Relaxed structures: CdO

The amount of Lu in CdO was varied, by putting it in place of one Cd atom in cells of 32, 16 and 8 atoms. In each cell the atoms and the lattice relaxed.

CdO (Fm-3m), relaxed in AM05 (SIESTA):
{"group": "Fm-3m", "cell": {"a": 4.682}, "sites": [["Cd", "4a", 0, 0, 0], ["O", "4b", 0, 0, 0.5]]}

Lu substituting for Cd in CdO (Fm-3m), 6.25% Lu, relaxed in r2SCAN (VASP):
{"group": "Im-3m", "cell": {"a": 9.48}, "sites": [["Cd", "6b", 0, 0, 0.5], ["Cd", "24h", 0, 0.2515, 0.2515], ["Lu", "2a", 0, 0, 0], ["O", "8c", 0.25, 0.25, 0.25], ["O", "12d", 0, 0.25, 0.5], ["O", "12e", 0, 0, 0.2394]]}

Lu substituting for Cd in CdO (Fm-3m), 6.25% Lu, relaxed in PBEsol (GPAW):
{"group": "Im-3m", "cell": {"a": 9.404}, "sites": [["Cd", "6b", 0, 0, 0.5], ["Cd", "24h", 0, 0.2515, 0.2515], ["Lu", "2a", 0, 0, 0], ["O", "8c", 0.25, 0.25, 0.25], ["O", "12d", 0, 0.25, 0.5], ["O", "12e", 0, 0, 0.2401]]}

Lu substituting for Cd in CdO (Fm-3m), 6.25% Lu, relaxed in AM05 (SIESTA):
{"group": "Im-3m", "cell": {"a": 9.399}, "sites": [["Cd", "6b", 0, 0, 0.5], ["Cd", "24h", 0, 0.2517, 0.2517], ["Lu", "2a", 0, 0, 0], ["O", "8c", 0.25, 0.25, 0.25], ["O", "12d", 0, 0.25, 0.5], ["O", "12e", 0, 0, 0.2401]]}

Lu substituting for Cd in CdO (Fm-3m), 12.5% Lu, relaxed in r2SCAN (VASP):
{"group": "Fm-3m", "cell": {"a": 9.512}, "sites": [["Cd", "4b", 0, 0, 0.5], ["Cd", "24d", 0, 0.25, 0.25], ["Lu", "4a", 0, 0, 0], ["O", "8c", 0.25, 0.25, 0.25], ["O", "24e", 0, 0, 0.2402]]}

Lu substituting for Cd in CdO (Fm-3m), 12.5% Lu, relaxed in PBEsol (GPAW):
{"group": "Fm-3m", "cell": {"a": 9.436}, "sites": [["Cd", "4b", 0, 0, 0.5], ["Cd", "24d", 0, 0.25, 0.25], ["Lu", "4a", 0, 0, 0], ["O", "8c", 0.25, 0.25, 0.25], ["O", "24e", 0, 0, 0.2411]]}

Lu substituting for Cd in CdO (Fm-3m), 12.5% Lu, relaxed in AM05 (SIESTA):
{"group": "Fm-3m", "cell": {"a": 9.438}, "sites": [["Cd", "4b", 0, 0, 0.5], ["Cd", "24d", 0, 0.25, 0.25], ["Lu", "4a", 0, 0, 0], ["O", "8c", 0.25, 0.25, 0.25], ["O", "24e", 0, 0, 0.2409]]}

Lu substituting for Cd in CdO (Fm-3m), 25% Lu, relaxed in r2SCAN (VASP) (doubtful):
{"group": "R3m", "cell": {"a": 6.76, "c": 8.277}, "sites": [["Cd", "9b", 0.1667, 0.3335, 0.3302], ["Lu", "3a", 0, 0, 0.9971], ["O", "3a", 0, 0, 0.4968], ["O", "9b", 0.0005, 0.5002, 0.4973]]}

Lu substituting for Cd in CdO (Fm-3m), 25% Lu, relaxed in PBEsol (GPAW):
{"group": "R3m", "cell": {"a": 6.707, "c": 8.213}, "sites": [["Cd", "9b", 0, 0.5, 0.997], ["Lu", "3a", 0, 0, 0.9968], ["O", "3a", 0, 0, 0.497], ["O", "9b", 0.0002, 0.5001, 0.4972]]}

Lu substituting for Cd in CdO (Fm-3m), 25% Lu, relaxed in AM05 (SIESTA):
{"group": "R3m", "cell": {"a": 6.713, "c": 8.221}, "sites": [["Cd", "9b", 0, 0.5, 0.9972], ["Lu", "3a", 0, 0, 0.9974], ["O", "3a", 0, 0, 0.4972], ["O", "9b", 0.167, 0.334, 0.83]]}
